Computed properties of HfScAl (P63/mmc)

This crystal was built from Zr2Al (P63/mmc) by replacing 50% of the Zr by Hf in an ordered pattern, then replacing Zr by Sc.

How was it computed?
r2SCAN: meta-GGA DFT (our DFT code), gave the structure
HSE06: hybrid DFT (our DFT code), relaxed for itself
PBEsol: plane-wave DFT (our DFT code), relaxed for itself
MACE-MPA-0: machine-learned potential, relaxed for itself

Computing times, on virtual CPUs of a shared AMD EPYC server
Method | k-points | One run
r2SCAN (our DFT code) | 8×8×6 | 24 s on 1 CPU
PBEsol (our DFT code) | 8×8×6 | 20 s on 1 CPU
TPSS (VASP) | 8×8×6 | not given
HSE06 (our DFT code) | 7×7×5 | 44 s on 4 CPUs
MACE-MPA-0 | n/a | under 1 s on 1 CPU
One run is the wall time to compute the 6-atom cell from scratch, at fixed geometry with those k-points, plus any analysis of its bands, orbitals and charges, which differs between methods.

HSE06 tends to make a metal's bands too wide and its moments too large, so a GGA is often nearer to measurement. The density of states is a broadened average over interpolated bands, and can be 20% or more from the value at the Fermi level itself.

Where are the atoms?
Hexagonal, P63/mmc (No. 194), with a = 4.853 Å, c = 5.983 Å
Al 2d (2/3, 1/3, 1/4)
Sc 2a (0, 0, 0)
Hf 2c (1/3, 2/3, 1/4)

What does the calculation predict?
Formation energy (eV/atom): r2SCAN gives −0.260, HSE06 gives −0.248, PBEsol gives −0.232, MACE-MPA-0 gives −0.243
Volume per atom (Å³): r2SCAN gives 20.34, HSE06 gives 20.49, PBEsol gives 19.85, MACE-MPA-0 gives 20.38
Bulk modulus (GPa): r2SCAN gives 94, HSE06 gives 94, PBEsol gives 93, MACE-MPA-0 gives 85
Density of states at E_F (states/eV per atom): r2SCAN gives 1.42, HSE06 gives 1.11, PBEsol gives 1.52
Shear modulus (GPa): r2SCAN gives 44, PBEsol gives 42, MACE-MPA-0 gives 53
Debye temperature from elasticity (K): r2SCAN gives 309, PBEsol gives 302, MACE-MPA-0 gives 339
Highest phonon at Γ (cm⁻¹): HSE06 gives 287, PBEsol gives 292, MACE-MPA-0 gives 283

It has no band gap in r2SCAN, and the states at the Fermi level are mainly Sc d and Hf d. It has none in HSE06 either.

What is known of its stability?
At 0 K, PBEsol finds no imaginary vibration at the zone centre.